Orthorhombic HoLaMn2Co8 from first principles

The starting structure is that of LaCo5 (Imm2), with the La on one of its sites replaced by Ho, and the Co on one of its sites replaced by Mn.

Method
VASP relaxed the atoms and the lattice in PBE, with PBE PAW potentials (Mn_pv, Co, La, Ho_3), a 520 eV cutoff, Gaussian smearing of 0.1 eV and 6×6×6 k-points along the computed cell's own vectors. The spins are collinear and spin–orbit coupling is left out, so no moment has an orbital part. An atom's moment is the part within a sphere round it, so the atoms' moments needn't add up to the cell's. In a test, such moments on V to Ni lay typically 0.2 to 0.4 μB from measured ordered moments. In a test, a search of spin orders like the one below ended with antiparallel spins for three in four known antiferromagnets, and with parallel ones for seven in eight ferromagnets.

Computing times, on virtual CPUs of a shared Intel Xeon server
Method | k-points | Work | Runs | Total CPU time
PBE (VASP) | 6×6×6 | 1 cell of 12 atoms, relaxed | 6 | 21 h
A total includes any relaxation, mostly from another method's geometry, and further runs for band edges, spin states, other properties or references, whose cells and meshes can differ.

The 4f electrons of Ho are frozen in the core, as in Ho³⁺, so no computed moment includes theirs. By Hund's rules the free ion has 10 μB, from spin and orbit together, and a crystal's field can lower that. The PBE formation energy is against the pure elements, each relaxed by the same method, and has no fitted corrections. In a test on known compounds, such values lay typically 0.05 eV per atom from measured enthalpies, and over 0.18 in one case of ten. It doesn't show whether the crystal is stable against other compounds.

Structure
The crystal is orthorhombic, Immm (No. 71), with a = 4.892 Å, b = 8.027 Å, c = 8.979 Å. These and the sites are of the conventional cell, and the computed one has 12 atoms.

Element | Site | Position | Spin moment in PBE, without the 4f electrons of Ho (μB)
Mn | 4h | 1/2, 0.2459, 0 | 3.19
Co | 4i | 0, 0, 0.3383 | 1.48
Co | 4j | 1/2, 0, 0.2019 | 1.49
Co | 8k | 1/4, 1/4, 1/4 | 1.55
La | 2a | 0, 0, 0 | −0.18
Ho | 2d | 0, 1/2, 0 | −0.37

Results
Net spin moment of the 12-atom cell, without the 4f electrons of Ho: PBE gives 17.79 μB
Formation energy: PBE gives −0.040 eV/atom
Volume: PBE gives 14.69 Å³ per atom

In PBE the state given has antiparallel spins that don't cancel, and no gap or one of under 0.1 eV. Its spins started with sizes of 4 μB on Mn and 2.5 μB on Co. The crystal was first relaxed from a start with parallel spins, and one other pattern of signs was then tried at that geometry. The first state is the one given. The other had antiparallel spins that don't cancel, with a net moment of 9.76 μB for this cell, and lay 46 meV per atom of Co or Mn above it. An order that wasn't tried may lie lower. The relaxation kept the symmetry of the atoms and their starting spins. Any distortions of under 0.02 Å were then averaged out. The crystal started in the space group Imm2 and ended in Immm.